Relaxed structures: Sr3CaAu6Ag2

Hydrostatic pressure was applied to Sr3CaAu6Ag2. The atoms and the lattice relaxed at each pressure.

Sr3CaAu6Ag2 (F222), unstable to distortion according to a learned potential, relaxed in PBEsol (GPAW):
{"group": "F222", "cell": {"a": 7.498, "b": 9.478, "c": 16.303}, "sites": [["Ag", "8g", 0, 0, 0.3331], ["Au", "8g", 0, 0, 0.1684], ["Au", "16k", 0.0143, 0.2478, 0.415], ["Ca", "4c", 0.25, 0.25, 0.25], ["Sr", "4d", 0.25, 0.25, 0.75], ["Sr", "8e", 0.2483, 0, 0]]}

Sr3CaAu6Ag2 (F222), at 0.5 GPa, relaxed in r2SCAN (VASP):
{"group": "F222", "cell": {"a": 7.613, "b": 9.508, "c": 16.365}, "sites": [["Ag", "8g", 0, 0, 0.333], ["Au", "8g", 0, 0, 0.1683], ["Au", "16k", 0.0112, 0.2478, 0.4149], ["Ca", "4c", 0.25, 0.25, 0.25], ["Sr", "4d", 0.25, 0.25, 0.75], ["Sr", "8e", 0.2484, 0, 0]]}

Sr3CaAu6Ag2 (F222), at 0.5 GPa, relaxed in PBEsol (GPAW):
{"group": "F222", "cell": {"a": 7.446, "b": 9.465, "c": 16.282}, "sites": [["Ag", "8g", 0, 0, 0.3331], ["Au", "8g", 0, 0, 0.1684], ["Au", "16k", 0.0146, 0.2478, 0.415], ["Ca", "4c", 0.25, 0.25, 0.25], ["Sr", "4d", 0.25, 0.25, 0.75], ["Sr", "8e", 0.2483, 0, 0]]}

Sr3CaAu6Ag2 (F222), at 1 GPa, relaxed in r2SCAN (VASP):
{"group": "F222", "cell": {"a": 7.565, "b": 9.494, "c": 16.342}, "sites": [["Ag", "8g", 0, 0, 0.333], ["Au", "8g", 0, 0, 0.1683], ["Au", "16k", 0.0115, 0.2478, 0.4149], ["Ca", "4c", 0.25, 0.25, 0.25], ["Sr", "4d", 0.25, 0.25, 0.75], ["Sr", "8e", 0.2484, 0, 0]]}

Sr3CaAu6Ag2 (F222), at 1 GPa, relaxed in PBEsol (GPAW):
{"group": "F222", "cell": {"a": 7.395, "b": 9.454, "c": 16.263}, "sites": [["Ag", "8g", 0, 0, 0.3331], ["Au", "8g", 0, 0, 0.1685], ["Au", "16k", 0.0149, 0.2478, 0.415], ["Ca", "4c", 0.25, 0.25, 0.25], ["Sr", "4d", 0.25, 0.25, 0.75], ["Sr", "8e", 0.2483, 0, 0]]}

Sr3CaAu6Ag2 (F222), at 2 GPa, relaxed in r2SCAN (VASP):
{"group": "F222", "cell": {"a": 7.471, "b": 9.468, "c": 16.301}, "sites": [["Ag", "8g", 0, 0, 0.333], ["Au", "8g", 0, 0, 0.1684], ["Au", "16k", 0.012, 0.2478, 0.4149], ["Ca", "4c", 0.25, 0.25, 0.25], ["Sr", "4d", 0.25, 0.25, 0.75], ["Sr", "8e", 0.2484, 0, 0]]}

Sr3CaAu6Ag2 (F222), at 2 GPa, relaxed in PBEsol (GPAW):
{"group": "F222", "cell": {"a": 7.295, "b": 9.434, "c": 16.228}, "sites": [["Ag", "8g", 0, 0, 0.3331], ["Au", "8g", 0, 0, 0.1685], ["Au", "16k", 0.0155, 0.2478, 0.415], ["Ca", "4c", 0.25, 0.25, 0.25], ["Sr", "4d", 0.25, 0.25, 0.75], ["Sr", "8e", 0.2483, 0, 0]]}
